Tetragonal CrPt12Zn3 from first principles

The starting structure is a calculated one from the Alexandria database (agm005873205).

Method
r2SCAN: meta-GGA DFT (our DFT code), gave the structure
HSE06: hybrid DFT (our DFT code), relaxed for itself
PBEsol: plane-wave DFT (our DFT code), relaxed for itself

Computing times, on virtual CPUs of a shared AMD EPYC server
Method | k-points | One run
r2SCAN (our DFT code) | 8×8×2 | 1.8 min on 2 CPUs
r2SCAN (VASP) | 8×8×2 | not given
PBEsol (our DFT code) | 8×8×2 | 2 min on 1 CPU
HLE17 (VASP) | 8×8×2 | not given
r2SCAN+rVV10 (our DFT code) | 8×8×2 | 49 s on 2 CPUs
HSE06 (our DFT code) | 8×8×2 | 76 s on 16 CPUs
PBEsol+DMFT (w2dynamics) | 10×10×2 | not given
One run is the wall time to compute the 16-atom cell from scratch, at fixed geometry with those k-points, plus any analysis of its bands, orbitals and charges, which differs between methods. DMFT's k-points and times are for primitive cells, which can have fewer atoms, and one run covers its bands and all the iterations of its loop.

r2SCAN tends to overstate a metal's moments. HSE06 tends to make a metal's bands too wide and its moments too large, so a GGA is often nearer to measurement. The density of states is a broadened average over interpolated bands, and can be 20% or more from the value at the Fermi level itself. The spins were started parallel, and another order may lie lower. The k-mesh alone can make changes of about 3% in the density of states, so its trend here is hardly resolved.

Structure
data_CrPt12Zn3
_symmetry_space_group_name_H-M 'P4/mmm'
_symmetry_Int_Tables_number 123
_cell_length_a 3.895
_cell_length_b 3.895
_cell_length_c 15.568
_cell_angle_alpha 90
_cell_angle_beta 90
_cell_angle_gamma 90
loop_
_atom_site_label
_atom_site_fract_x
_atom_site_fract_y
_atom_site_fract_z
Cr1 0 0 0
Zn1 0 0 0.5
Zn2 0 0 0.2515
Pt1 0.5 0.5 0
Pt2 0.5 0.5 0.5
Pt3 0.5 0.5 0.2492
Pt4 0 0.5 0.1237
Pt5 0 0.5 0.3748

Properties
Property | r2SCAN | HSE06 | PBEsol
Formation energy (eV/atom) | −0.366 | −0.427 | −0.314
Spin moment per atom (μB) | 0.17 | 0.16 | 0.12
Volume per atom (Å³) | 14.76 | 14.72 | 14.47
Bulk modulus (GPa) | n/a | n/a | 251
Density of states within 0.4 eV of E_F (states/eV per atom) | 0.80 | 0.60 | 0.81

It has no band gap in r2SCAN, and the states at the Fermi level are mainly Pt d. It has none in HSE06 either. The machine-learned potential PET-OMat-S disagrees on the bulk modulus, giving 172 GPa. Dynamical mean-field theory (PBEsol+DMFT in w2dynamics; U = 4.5 eV and J = 0.7 eV on Cr d) describes the paramagnet at 600 K. Such results depend on U and J. The paramagnet is a metal whose carriers scatter off the localised d electrons of Cr, so no mass enhancement is given. It has unscreened d moments of up to 3.5 μB.

Stability
At 0 K, PBEsol finds no imaginary vibration at the zone centre.